NiPdAu2Sb8 (I4/mmm)

NiPdAu2Sb8 was built from PdAuSn4 (P4/mmm) by replacing 50% of the Pd by Ni in an ordered pattern, then replacing Sn by Sb.

Structure relaxed by r2SCAN in our DFT code. Relaxed separately: the hybrid HSE06 (our DFT code) and PBEsol (our DFT code).

Computing times, on virtual CPUs of a shared AMD EPYC server
Method | k-points | One run
r2SCAN (our DFT code) | 6×6×6 | 2 min on 1 CPU
r2SCAN (VASP) | 6×6×6 | not given
PBEsol (our DFT code) | 6×6×6 | 70 s on 1 CPU
r2SCAN (our DFT code, second run) | 6×6×6 | 67 s on 1 CPU
HSEsol (our DFT code) | 6×6×6 | 70 s on 16 CPUs
HSE06 (our DFT code) | 6×6×6 | 58 s on 16 CPUs
One run is the wall time to compute the 12-atom cell from scratch, at fixed geometry with those k-points, plus any analysis of its bands, orbitals and charges, which differs between methods.

The properties listed below are for a state with no moment on Ni. HSE06 tends to make a metal's bands too wide and its moments too large, so a GGA is often nearer to measurement. The density of states is a broadened average over interpolated bands, and can be 20% or more from the value at the Fermi level itself.

Formation energy (eV/atom): r2SCAN gives 0.028, HSE06 gives −0.034, PBEsol gives −0.061
Volume per atom (Å³): r2SCAN gives 24.73, HSE06 gives 24.49, PBEsol gives 24.06
Bulk modulus (GPa): HSE06 gives 85, PBEsol gives 90
Density of states within 0.4 eV of E_F (states/eV per atom): r2SCAN gives 0.42, HSE06 gives 0.37, PBEsol gives 0.41
Highest phonon at Γ (cm⁻¹): r2SCAN gives 138, HSE06 gives 142, PBEsol gives 148

It has no band gap in r2SCAN. It has none in HSEsol or HSE06 either.

At 0 K, r2SCAN finds no imaginary vibration at the zone centre, though the machine-learned potential MACE-MPA-0 finds almost no stiffness against one strain. In r2SCAN it is unstable against its elements.

The crystal is tetragonal (I4/mmm). Its primitive cell in extended XYZ format, in Å:
12
Lattice="-4.6966 4.6966 0 -4.6966 -4.6966 0 4.6966 0 6.7265" pbc="T T T"
Ni 0 0 0
Pd -4.697 0 0
Sb -4.697 -2.404 1.58
Sb -4.697 2.404 1.58
Sb 0 2.404 5.147
Sb 0 -2.404 5.147
Sb -7.101 0 1.58
Sb -2.292 0 1.58
Sb 2.404 0 5.147
Sb -2.404 0 5.147
Au -2.348 -2.348 3.363
Au -2.348 2.348 3.363